Relaxed structures: LiLaMo2O8

In LiLaMo2O8 at 4 GPa, every Li atom was replaced by Na or Cu. Each began in the structure of LiLaMo2O8, and the atoms and the lattice relaxed at 4 GPa within its symmetry.

NaLaMo2O8 (I-4), at 4 GPa, relaxed in PBEsol (VASP):
{"group": "I-4", "cell": {"a": 5.243, "c": 11.262}, "sites": [["La", "2a", 0, 0, 0], ["Mo", "2b", 0, 0, 0.5], ["Mo", "2c", 0, 0.5, 0.25], ["Na", "2d", 0, 0.5, 0.75], ["O", "8g", 0.1536, 0.2396, 0.5857], ["O", "8g", 0.1542, 0.7348, 0.1621]]}

CuLaMo2O8 (I-4), at 4 GPa, relaxed in PBEsol (VASP):
{"group": "I-4", "cell": {"a": 5.189, "c": 10.871}, "sites": [["Cu", "2d", 0, 0.5, 0.75], ["La", "2a", 0, 0, 0], ["Mo", "2b", 0, 0, 0.5], ["Mo", "2c", 0, 0.5, 0.25], ["O", "8g", 0.1491, 0.2459, 0.5916], ["O", "8g", 0.1694, 0.7345, 0.1618]]}
